Crystal record: Zn4Te2SSe (P1)

Zn4Te2SSe was modelled from Zn4S3Se (Amm2; itself made from ZnS by substitution) by replacing 66.7% of the S by Te in an ordered pattern, then rearranging the S and Se atoms into a pattern of space group P1.

We optimised the atoms and lattice with plane-wave PBEsol in GPAW. We then ran mBJ (VASP) on the result.

Computing times, on virtual CPUs of a shared server
Method | k-points | One run
PBEsol (GPAW) | 3×3×3 | 12 min on 8 CPUs
mBJ (VASP) | 3×3×3 | not given
One run is the wall time to compute the 24-atom cell from scratch, at fixed geometry with those k-points, plus any analysis of its bands, orbitals and charges, which differs between methods.

Spin-orbit coupling is left out of the properties listed below, though the crystal holds Te. The formation energy's elemental references include the S8 molecule.

The crystal is triclinic, P1 (No. 1), with a = 8.169 Å, b = 8.169 Å, c = 9.140 Å, α = 77.0°, β = 77.0°, γ = 89.7°. Its sites are Te (0.291, 0.543, 0.832), (0.624, 0.874, 0.505), (0.960, 0.208, 0.165), (0.457, 0.710, 0.165), (0.793, 0.041, 0.832), (0.124, 0.374, 0.503); S (0.793, 0.544, 0.834), (0.124, 0.875, 0.503), (0.291, 0.040, 0.831); Se (0.457, 0.208, 0.164), (0.625, 0.374, 0.502), (0.961, 0.710, 0.168); Zn (0.019, 0.992, 0.994), (0.341, 0.315, 0.673), (0.675, 0.660, 0.334), (0.823, 0.350, 0.674), (0.158, 0.681, 0.341), (0.485, 0.010, 0.992), (0.517, 0.494, 0.994), (0.850, 0.818, 0.667), (0.172, 0.149, 0.340), (0.986, 0.511, 0.997), (0.316, 0.849, 0.666), (0.658, 0.174, 0.332).

At 0 K, the machine-learned potential PET-OMat-S finds no imaginary vibration at the zone centre.

Property | PBEsol | mBJ
Band gap (eV) | 0.93 | 2.22
Formation energy (eV/atom) | −0.532 | n/a
Volume per atom (Å³) | 24.10 | n/a

In PBEsol the gap is direct in this ordered cell.